Cu2MnSn (Cmcm)

The starting structure is that of Cu3Sn (P6_3/mmc), with 1/3 of the Cu replaced by Mn in one ordered arrangement.

How was it computed?
PBEsol: plane-wave DFT (VASP), gave the structure
MACE-MPA-0: machine-learned potential, relaxed for itself
r2SCAN: meta-GGA DFT (VASP), at the PBEsol geometry

Computing times, on virtual CPUs of a shared Intel Xeon server
Method | k-points | One run
PBEsol (VASP) | 8×8×9 | 3.1 min on 8 CPUs
r2SCAN (VASP) | 8×8×9 | 5.8 min on 16 CPUs
MACE-MPA-0 | n/a | under 1 s on 1 CPU
One run is the wall time to compute the 8-atom cell from scratch, at fixed geometry with those k-points, plus any analysis of its bands, orbitals and charges, which differs between methods.

The formation energy's elemental references include antiferromagnetic fcc Mn. The density of states is a broadened average over interpolated bands, and can be 20% or more from the value at the Fermi level itself. Bulk Cu2MnSn was computed with parallel spins. At its relaxed geometry under PBEsol, one antiparallel start ends about 90 meV per magnetic atom higher, and no other order was tried.

Where are the atoms?
data_Cu2MnSn
_symmetry_space_group_name_H-M 'Cmcm'
_symmetry_Int_Tables_number 63
_cell_length_a 5.489
_cell_length_b 9.613
_cell_length_c 4.305
_cell_angle_alpha 90
_cell_angle_beta 90
_cell_angle_gamma 90
loop_
_atom_site_label
_atom_site_fract_x
_atom_site_fract_y
_atom_site_fract_z
Mn1 0 0.161 0.25
Cu1 0.268 0.4215 0.25
Sn1 0 0.6626 0.25

What does the calculation predict?
Property | Method and value
Formation energy (eV/atom) | PBEsol gives 0.057, MACE-MPA-0 gives 0.050
Spin moment per atom (μB) | PBEsol gives 0.82, r2SCAN gives 0.94
Volume per atom (Å³) | PBEsol gives 14.20, MACE-MPA-0 gives 15.11
Bulk modulus (GPa) | MACE-MPA-0 gives 91
Density of states at E_F (states/eV per atom) | PBEsol gives 0.50, r2SCAN gives 0.40

It has no band gap in PBEsol, and the states at the Fermi level are mainly Mn d and Cu d.

What is known of its stability?
At 0 K, MACE-MPA-0 finds no imaginary vibration in a supercell of 64 atoms. In PBEsol it is unstable against its elements.